Relaxed structures: InN

Films of InN with (110) faces were cut to different thicknesses. Each has the bulk's composition, and bare surfaces. The in-plane lattice was held at the bulk's, and all atoms relaxed.

The (110) surface of InN (F-43m), 3.5 Å film, relaxed in r2SCAN (VASP):
4
Lattice="5.0044 0 0 0 3.5386 0 0 0 14.7639" pbc="T T F"
N 3.614 0 6.485
In 2.642 1.769 6.845
In 0.14 0 7.919
N 1.112 1.769 8.279

The (110) surface of InN (F-43m), 3.5 Å film, relaxed in PBE (SIESTA):
4
Lattice="5.089 0 0 0 3.5985 0 0 0 14.7639" pbc="T T F"
N 3.677 0 6.435
In 2.684 1.799 6.861
In 0.14 0 7.903
N 1.133 1.799 8.329

The (110) surface of InN (F-43m), 7.1 Å film, relaxed in r2SCAN (VASP):
8
Lattice="5.0044 0 0 0 3.5386 0 0 0 18.2918" pbc="T T F"
N 3.697 0 6.453
In 2.659 1.769 6.698
In 4.968 0 8.196
N 1.187 1.769 8.265
N 3.689 0 10.027
In 2.465 1.769 10.096
In 0.157 0 11.594
N 1.195 1.769 11.839

The (110) surface of InN (F-43m), 7.1 Å film, relaxed in PBE (SIESTA):
8
Lattice="5.089 0 0 0 3.5985 0 0 0 18.2918" pbc="T T F"
N 3.773 0 6.367
In 2.713 1.799 6.676
In 5.038 0 8.167
N 1.197 1.799 8.253
N 3.742 0 10.039
In 2.494 1.799 10.124
In 0.169 0 11.616
N 1.229 1.799 11.925

The (110) surface of InN (F-43m), 10.6 Å film, relaxed in r2SCAN (VASP):
12
Lattice="5.0044 0 0 0 3.5386 0 0 0 21.8197" pbc="T T F"
N 3.72 0 6.446
In 2.684 1.769 6.68
In 4.98 0 8.209
N 1.202 1.769 8.248
N 3.717 0 10.013
In 2.463 1.769 10.047
In 4.966 0 11.773
N 1.215 1.769 11.807
N 3.704 0 13.572
In 2.478 1.769 13.611
In 0.182 0 15.139
N 1.218 1.769 15.374

The (110) surface of InN (F-43m), 10.6 Å film, relaxed in PBE (SIESTA):
12
Lattice="5.089 0 0 0 3.5985 0 0 0 21.8197" pbc="T T F"
N 3.801 0 6.332
In 2.742 1.799 6.628
In 5.054 0 8.153
N 1.216 1.799 8.203
N 3.773 0 9.993
In 2.498 1.799 10.037
In 5.043 0 11.783
N 1.229 1.799 11.827
N 3.76 0 13.617
In 2.509 1.799 13.666
In 0.198 0 15.192
N 1.256 1.799 15.488

The (110) surface of InN (F-43m), 14.1 Å film, relaxed in r2SCAN (VASP):
16
Lattice="5.0044 0 0 0 3.5386 0 0 0 25.3476" pbc="T T F"
N 3.731 0 6.438
In 2.695 1.769 6.672
In 4.989 0 8.204
N 1.213 1.769 8.24
N 3.729 0 10.007
In 2.476 1.769 10.035
In 4.97 0 11.78
N 1.218 1.769 11.792
N 3.721 0 13.556
In 2.468 1.769 13.567
In 4.979 0 15.313
N 1.227 1.769 15.34
N 3.715 0 17.108
In 2.487 1.769 17.144
In 0.193 0 18.675
N 1.229 1.769 18.91

The (110) surface of InN (F-43m), 14.1 Å film, relaxed in PBE (SIESTA):
16
Lattice="5.089 0 0 0 3.5985 0 0 0 25.3476" pbc="T T F"
N 3.814 0 6.297
In 2.755 1.799 6.592
In 5.065 0 8.121
N 1.228 1.799 8.166
N 3.787 0 9.96
In 2.514 1.799 9.995
In 5.049 0 11.764
N 1.233 1.799 11.779
N 3.777 0 13.569
In 2.504 1.799 13.584
In 5.058 0 15.352
N 1.243 1.799 15.387
N 3.773 0 17.181
In 2.521 1.799 17.226
In 0.211 0 18.756
N 1.269 1.799 19.051
